Relaxed structures: PbZrO3

In PbZrO3, every Zr atom was replaced by Ti, Sn or Hf. Each began in the structure of PbZrO3, and the atoms and the lattice relaxed within its symmetry.

PbZrO3 (Pm-3m), unstable to distortion according to a learned potential, relaxed in optB88-vdW (CP2K):
{"group": "Pm-3m", "cell": {"a": 4.187}, "sites": [["O", "3d", 0, 0, 0.5], ["Pb", "1b", 0.5, 0.5, 0.5], ["Zr", "1a", 0, 0, 0]]}

PbSnO3 (Pm-3m), unstable to distortion according to a learned potential, relaxed in PBE (VASP):
{"group": "Pm-3m", "cell": {"a": 4.126}, "sites": [["O", "3d", 0, 0, 0.5], ["Pb", "1b", 0.5, 0.5, 0.5], ["Sn", "1a", 0, 0, 0]]}

PbSnO3 (Pm-3m), unstable to distortion according to a learned potential, relaxed in r2SCAN (VASP):
{"group": "Pm-3m", "cell": {"a": 4.066}, "sites": [["O", "3d", 0, 0, 0.5], ["Pb", "1b", 0.5, 0.5, 0.5], ["Sn", "1a", 0, 0, 0]]}

PbTiO3 (Pm-3m), held on the lattice of PbZrO3, relaxed in r2SCAN (VASP):
{"group": "Pm-3m", "cell": {"a": 4.153}, "sites": [["O", "3d", 0, 0, 0.5], ["Pb", "1b", 0.5, 0.5, 0.5], ["Ti", "1a", 0, 0, 0]]}

PbTiO3 (Pm-3m), held on the lattice of PbZrO3, relaxed in optB88-vdW (CP2K):
{"group": "Pm-3m", "cell": {"a": 4.187}, "sites": [["O", "3d", 0, 0, 0.5], ["Pb", "1b", 0.5, 0.5, 0.5], ["Ti", "1a", 0, 0, 0]]}
